Tetragonal V2Ni4AlGa5 from first principles

V2Ni4AlGa5 was built from VNi2Al3 (P4/mmm) by replacing 83.3% of the Al by Ga in an ordered pattern.

Method
The DFT code relaxed the cell in r2SCAN, with the DFT code's soft PAW datasets, plane waves to 500 eV, Gaussian smearing of 0.1 eV. A copy was also relaxed with PBEsol and the machine-learned potential PET-OMat-S.

Computing times, on virtual CPUs of a shared AMD EPYC server
Method | k-points | One run
r2SCAN | 9×9×9 | 1.8 min on 1 CPU
PBEsol | 9×9×9 | 79 s on 1 CPU
r2SCAN (second run) | 9×9×9 | 71 s on 1 CPU
PET-OMat-S | n/a | under 1 s on 1 CPU
One run is the wall time to compute the 12-atom cell from scratch, at fixed geometry with those k-points, plus any analysis of its bands, orbitals and charges, which differs between methods.

The properties listed below are for a state with no moment on Ni. The density of states is a broadened average over interpolated bands, and can be 20% or more from the value at the Fermi level itself.

Structure
{"space_group": "I4/mmm (No. 139)", "abc_angstrom": [3.854, 3.854, 20.188], "angles": [90, 90, 90], "sites": [["Ga", "2b", 0, 0, 0.5], ["Al", "2a", 0, 0, 0], ["Ga", "4e", 0, 0, 0.3433], ["Ga", "4e", 0, 0, 0.1563], ["V", "4d", 0, 0.5, 0.25], ["Ni", "8g", 0, 0.5, 0.0775]]}

Properties
Property | r2SCAN | PBEsol | PET-OMat-S
Formation energy (eV/atom) | −0.381 | −0.396 | −0.348
Volume per atom (Å³) | 12.49 | 12.38 | 12.88
Bulk modulus (GPa) | n/a | 172 | 148
Density of states within 0.4 eV of E_F (states/eV per atom) | 0.48 | 0.52 | n/a
Shear modulus (GPa) | n/a | 70 | 56
Debye temperature from elasticity (K) | n/a | 429 | 385

It has no band gap in r2SCAN, and the states at the Fermi level are mainly Ni d and V d.

Stability
At 0 K, r2SCAN finds no imaginary vibration at the zone centre. Its r2SCAN energy of mixing from VNi2Al3 and VNi2Ga3 in the P4/mmm structure is −17 meV/atom.